Relaxed structures: H4SnP2F2

Biaxial strain was applied to H4SnP2F2 in the (001) plane. Positive strain is tensile. The atoms and the rest of the lattice relaxed, so that the only stress is the imposed one.

H4SnP2F2 (C2/m), relaxed in LDA (VASP):
{"group": "C2/m", "cell": {"a": 11.799, "b": 3.944, "c": 5.308, "beta": 104.85}, "sites": [["F", "4i", 0.1111, 0, 0.7619], ["H", "4i", 0.1232, 0.5, 0.5301], ["H", "4i", 0.2394, 0.5, 0.25], ["P", "4i", 0.1182, 0.5, 0.2594], ["Sn", "2a", 0, 0, 0]]}

H4SnP2F2 (C2/m), -1% biaxial strain in the (001) plane, relaxed in r2SCAN+D3(BJ) (our DFT code):
{"group": "C2/m", "cell": {"a": 12.158, "b": 3.959, "c": 5.482, "beta": 105.14}, "sites": [["F", "4i", 0.1046, 0, 0.7693], ["H", "4i", 0.1236, 0.5, 0.5137], ["H", "4i", 0.2314, 0.5, 0.2445], ["P", "4i", 0.1164, 0.5, 0.2537], ["Sn", "2a", 0, 0, 0]]}

H4SnP2F2 (C2/m), -1% biaxial strain in the (001) plane, relaxed in rVV10 (our DFT code):
{"group": "C2/m", "cell": {"a": 12.181, "b": 4.018, "c": 5.478, "beta": 103.95}, "sites": [["F", "4i", 0.1079, 0, 0.7614], ["H", "4i", 0.1222, 0.5, 0.5147], ["H", "4i", 0.2319, 0.5, 0.2415], ["P", "4i", 0.1162, 0.5, 0.2531], ["Sn", "2a", 0, 0, 0]]}

H4SnP2F2 (C2/m), -1% biaxial strain in the (001) plane, relaxed in LDA (VASP):
{"group": "C2/m", "cell": {"a": 11.68, "b": 3.904, "c": 5.369, "beta": 104.44}, "sites": [["F", "4i", 0.1112, 0, 0.7605], ["H", "4i", 0.1206, 0.5, 0.5234], ["H", "4i", 0.2418, 0.5, 0.2512], ["P", "4i", 0.1188, 0.5, 0.2575], ["Sn", "2a", 0, 0, 0]]}

H4SnP2F2 (C2/m), -1% biaxial strain in the (001) plane, relaxed in HSE06+D3(BJ) (our DFT code):
{"group": "C2/m", "cell": {"a": 12.059, "b": 3.935, "c": 5.498, "beta": 104.7}, "sites": [["F", "4i", 0.1063, 0, 0.7715], ["H", "4i", 0.1212, 0.5, 0.5095], ["H", "4i", 0.2318, 0.5, 0.2432], ["P", "4i", 0.1158, 0.5, 0.2516], ["Sn", "2a", 0, 0, 0]]}

H4SnP2F2 (C2/m), -2% biaxial strain in the (001) plane, relaxed in r2SCAN+D3(BJ) (our DFT code):
{"group": "C2/m", "cell": {"a": 12.034, "b": 3.919, "c": 5.537, "beta": 104.84}, "sites": [["F", "4i", 0.1055, 0, 0.77], ["H", "4i", 0.1209, 0.5, 0.5089], ["H", "4i", 0.2335, 0.5, 0.2477], ["P", "4i", 0.1169, 0.5, 0.2531], ["Sn", "2a", 0, 0, 0]]}

H4SnP2F2 (C2/m), -2% biaxial strain in the (001) plane, relaxed in rVV10 (our DFT code):
{"group": "C2/m", "cell": {"a": 12.056, "b": 3.977, "c": 5.536, "beta": 103.26}, "sites": [["F", "4i", 0.1082, 0, 0.7596], ["H", "4i", 0.1191, 0.5, 0.5076], ["H", "4i", 0.2338, 0.5, 0.2418], ["P", "4i", 0.1164, 0.5, 0.2504], ["Sn", "2a", 0, 0, 0]]}

H4SnP2F2 (C2/m), -2% biaxial strain in the (001) plane, relaxed in LDA (VASP):
{"group": "C2/m", "cell": {"a": 11.561, "b": 3.865, "c": 5.434, "beta": 103.92}, "sites": [["F", "4i", 0.1105, 0, 0.7574], ["H", "4i", 0.1175, 0.5, 0.5153], ["H", "4i", 0.2443, 0.5, 0.2518], ["P", "4i", 0.1194, 0.5, 0.2545], ["Sn", "2a", 0, 0, 0]]}

H4SnP2F2 (C2/m), -2% biaxial strain in the (001) plane, relaxed in HSE06+D3(BJ) (our DFT code):
{"group": "C2/m", "cell": {"a": 11.936, "b": 3.895, "c": 5.549, "beta": 104.56}, "sites": [["F", "4i", 0.1072, 0, 0.7723], ["H", "4i", 0.119, 0.5, 0.5058], ["H", "4i", 0.234, 0.5, 0.2471], ["P", "4i", 0.1164, 0.5, 0.2517], ["Sn", "2a", 0, 0, 0]]}

H4SnP2F2 (C2/m), -3% biaxial strain in the (001) plane, relaxed in r2SCAN+D3(BJ) (our DFT code):
{"group": "C2/m", "cell": {"a": 11.908, "b": 3.879, "c": 5.593, "beta": 104.51}, "sites": [["F", "4i", 0.1058, 0, 0.7693], ["H", "4i", 0.1187, 0.5, 0.5035], ["H", "4i", 0.2358, 0.5, 0.2492], ["P", "4i", 0.1176, 0.5, 0.2517], ["Sn", "2a", 0, 0, 0]]}

H4SnP2F2 (C2/m), -3% biaxial strain in the (001) plane, relaxed in rVV10 (our DFT code):
{"group": "C2/m", "cell": {"a": 11.932, "b": 3.936, "c": 5.589, "beta": 102.51}, "sites": [["F", "4i", 0.108, 0, 0.7563], ["H", "4i", 0.1165, 0.5, 0.5005], ["H", "4i", 0.2357, 0.5, 0.2405], ["P", "4i", 0.1169, 0.5, 0.2473], ["Sn", "2a", 0, 0, 0]]}

H4SnP2F2 (C2/m), -3% biaxial strain in the (001) plane, relaxed in LDA (VASP):
{"group": "C2/m", "cell": {"a": 11.44, "b": 3.825, "c": 5.498, "beta": 103.68}, "sites": [["F", "4i", 0.1097, 0, 0.7551], ["H", "4i", 0.1147, 0.5, 0.5086], ["H", "4i", 0.2471, 0.5, 0.2542], ["P", "4i", 0.1203, 0.5, 0.2529], ["Sn", "2a", 0, 0, 0]]}

H4SnP2F2 (C2/m), -3% biaxial strain in the (001) plane, relaxed in HSE06+D3(BJ) (our DFT code):
{"group": "C2/m", "cell": {"a": 11.812, "b": 3.855, "c": 5.604, "beta": 104.34}, "sites": [["F", "4i", 0.1076, 0, 0.7722], ["H", "4i", 0.1168, 0.5, 0.5013], ["H", "4i", 0.2363, 0.5, 0.2496], ["P", "4i", 0.117, 0.5, 0.2511], ["Sn", "2a", 0, 0, 0]]}

H4SnP2F2 (C2/m), -3% biaxial strain in the (001) plane, other dimensions held, relaxed in r2SCAN+D3(BJ) (our DFT code):
{"group": "C2/m", "cell": {"a": 11.913, "b": 3.879, "c": 5.418, "beta": 105.2}, "sites": [["F", "4i", 0.1066, 0, 0.766], ["H", "4i", 0.1238, 0.5, 0.5213], ["H", "4i", 0.2358, 0.5, 0.2509], ["P", "4i", 0.1185, 0.5, 0.2596], ["Sn", "2a", 0, 0, 0]]}

H4SnP2F2 (C2/m), -3% biaxial strain in the (001) plane, other dimensions held, relaxed in rVV10 (our DFT code):
{"group": "C2/m", "cell": {"a": 11.935, "b": 3.936, "c": 5.413, "beta": 103.95}, "sites": [["F", "4i", 0.1092, 0, 0.7562], ["H", "4i", 0.1226, 0.5, 0.5216], ["H", "4i", 0.236, 0.5, 0.2461], ["P", "4i", 0.118, 0.5, 0.2581], ["Sn", "2a", 0, 0, 0]]}

H4SnP2F2 (C2/m), -3% biaxial strain in the (001) plane, other dimensions held, relaxed in LDA (VASP):
{"group": "C2/m", "cell": {"a": 11.444, "b": 3.825, "c": 5.299, "beta": 104.4}, "sites": [["F", "4i", 0.1118, 0, 0.7537], ["H", "4i", 0.1194, 0.5, 0.5308], ["H", "4i", 0.2461, 0.5, 0.258], ["P", "4i", 0.1204, 0.5, 0.2635], ["Sn", "2a", 0, 0, 0]]}

H4SnP2F2 (C2/m), -3% biaxial strain in the (001) plane, other dimensions held, relaxed in HSE06+D3(BJ) (our DFT code):
{"group": "C2/m", "cell": {"a": 11.816, "b": 3.855, "c": 5.435, "beta": 104.79}, "sites": [["F", "4i", 0.1082, 0, 0.768], ["H", "4i", 0.1211, 0.5, 0.517], ["H", "4i", 0.2363, 0.5, 0.2504], ["P", "4i", 0.1179, 0.5, 0.2577], ["Sn", "2a", 0, 0, 0]]}
